V2W3O12 (Pbcn)

This crystal was modelled from In2W3O12 (Pbcn) by replacing In by V.

Method
r2SCAN: meta-GGA DFT (our DFT code), gave the structure
HSE06: hybrid DFT (our DFT code), at the r2SCAN geometry
PBEsol: plane-wave DFT (our DFT code), relaxed for itself

Computing times, on virtual CPUs of a shared AMD EPYC server
Method | k-points | One run
r2SCAN (our DFT code) | 3×4×4 | 4.2 min on 16 CPUs
r2SCAN (VASP) | 3×4×4 | not given
PBEsol (our DFT code) | 3×4×4 | 3 min on 12 CPUs
HLE17 (VASP) | 3×4×4 | not given
r2SCAN+D3(BJ)-ATM (our DFT code) | 3×4×4 | 2.8 min on 16 CPUs
HSE06 (our DFT code) | 2×2×2 | 4.2 min on 16 CPUs
One run is the wall time to compute the 68-atom cell from scratch, at fixed geometry with those k-points, plus any analysis of its bands, orbitals and charges, which differs between methods.

Spin-orbit coupling is left out of the properties listed below, though the crystal holds W. Bulk V2W3O12 was computed with parallel spins. At its relaxed geometry under PBEsol, the lower of two antiparallel starts ends about 25 meV per magnetic atom higher, and no other order was tried.

Properties
Property | r2SCAN | HSE06 | PBEsol
Band gap (eV) | 0.36 | 2.46 | 0.00
Formation energy (eV/atom) | −2.395 | n/a | −2.202
Spin moment per atom (μB) | 0.24 | 0.24 | 0.24
Volume per atom (Å³) | 16.72 | n/a | 16.64
Bulk modulus (GPa) | n/a | n/a | 64

In r2SCAN the valence edge is mainly V d; the conduction edge is mainly V d.

Stability
At 0 K, PBEsol finds no imaginary vibration at the zone centre, though the machine-learned potential CHGNet 0.3.0 finds a vibration that is very soft or unstable.

Structure
The crystal is orthorhombic, Pbcn (No. 60), with a = 12.951 Å, b = 9.329 Å, c = 9.409 Å. Its sites are O 8d (0.0637, 0.368, 0.122), 8d (0.0234, 0.177, 0.575), 8d (0.2594, 0.322, 0.009), 8d (0.3299, 0.363, 0.302), 8d (0.1414, 0.087, 0.094), 8d (0.4069, 0.086, 0.335); V 8d (0.6195, 0.250, 0.034); W 8d (0.1444, 0.102, 0.620), 4c (0, 0.476, 1/4).